Mn2Sb2O7 (Fd-3m)

The starting structure is Materials Project mp-1190856.

VASP relaxed the atoms and the lattice in PBE+U, with PBE PAW potentials (O, Mn_pv, Sb), a 520 eV cutoff, Gaussian smearing of 0.05 eV, U = 3.9 eV on Mn d and 4×4×4 k-points along the computed cell's own vectors. r2SCAN was run once at that geometry, with no U, from the same starting spins. The spins are collinear and spin–orbit coupling is left out, so no moment has an orbital part. An atom's moment is the part within a sphere round it, so the atoms' moments needn't add up to the cell's. In a test, such moments on V to Ni lay typically 0.2 to 0.4 μB from measured ordered moments. In a test, a search of spin orders like the one below ended with antiparallel spins for three in four known antiferromagnets, and with parallel ones for seven in eight ferromagnets.

Computing times, on virtual CPUs of a shared server
Method | k-points | Work | Runs | Total CPU time
PBE+U (VASP) | 4×4×4 | 1 cell of 22 atoms, relaxed | 6 | 1.8 h
r2SCAN (VASP) | 4×4×4 | 1 cell of 22 atoms, fixed geometry | 1 | 29 min
A total includes any relaxation, mostly from another method's geometry, and further runs for band edges, spin states, other properties or references, whose cells and meshes can differ.

In a metal, r2SCAN tends to overstate moments. The PBE+U formation energy is against the pure elements, each relaxed by the same method but with no U on Mn. It includes the fitted corrections of Wang et al. (2021) that the Materials Project uses: −0.687 eV for each O and −1.668 eV for each Mn. In a test on known compounds, such values lay typically 0.05 eV per atom from measured enthalpies, and over 0.18 in one case of ten. It doesn't show whether the crystal is stable against other compounds.

The crystal is cubic (Fd-3m). Its 22-atom cell in JSON:
{"lattice_angstrom": [[0.0, 5.1438, 5.1438], [5.1438, 0.0, 5.1438], [5.1438, 5.1438, 0.0]], "species": ["O", "O", "O", "O", "O", "O", "O", "O", "O", "O", "O", "O", "O", "O", "Mn", "Mn", "Mn", "Mn", "Sb", "Sb", "Sb", "Sb"], "fractional": [[0.75, 0.75, 0.75], [0.5, 0.5, 0.5], [0.2031, 0.2031, 0.7969], [0.7969, 0.7969, 0.2031], [0.2031, 0.7969, 0.2031], [0.7969, 0.2031, 0.7969], [0.7969, 0.2031, 0.2031], [0.2031, 0.7969, 0.7969], [0.0469, 0.0469, 0.4531], [0.4531, 0.4531, 0.0469], [0.0469, 0.4531, 0.0469], [0.4531, 0.0469, 0.4531], [0.4531, 0.0469, 0.0469], [0.0469, 0.4531, 0.4531], [0.625, 0.625, 0.125], [0.625, 0.625, 0.625], [0.125, 0.625, 0.625], [0.625, 0.125, 0.625], [0.625, 0.125, 0.125], [0.125, 0.625, 0.125], [0.125, 0.125, 0.625], [0.125, 0.125, 0.125]]}

Spin moments in μB, in the same order of atoms:
PBE+U: 0.00 0.00 −0.02 0.02 0.00 0.00 0.00 0.00 −0.02 0.02 0.00 0.00 0.00 0.00 4.66 4.66 −4.66 −4.66 0.00 0.00 0.00 0.00
r2SCAN: 0.00 0.00 −0.03 0.03 0.00 0.00 0.00 0.00 −0.03 0.03 0.00 0.00 0.00 0.00 4.59 4.59 −4.59 −4.59 0.00 0.00 0.00 0.00

Net spin moment of the 22-atom cell: PBE+U gives 0.00 μB, r2SCAN gives 0.00 μB
Formation energy: PBE+U gives −1.946 eV/atom
Volume: PBE+U gives 12.37 Å³ per atom

In PBE+U the state given has antiparallel spins that cancel, and no gap or one of under 0.1 eV. Its spins started with sizes of 5 μB on Mn. The crystal was first relaxed from a start with parallel spins, and two other patterns of signs were then tried at that geometry. The lower lay 5 meV per atom of Mn below the first state, so it was relaxed in its turn and is the one given. The first had parallel spins, with a net moment of 19.97 μB for this cell. So small a difference leaves the true order open. The relaxation kept the symmetry of the atoms and their starting spins. Any distortions of under 0.02 Å were then averaged out.

The measured lattice constant a is 10.1073 Å (Peets et al., 2016), while PBE+U gives 10.288 Å.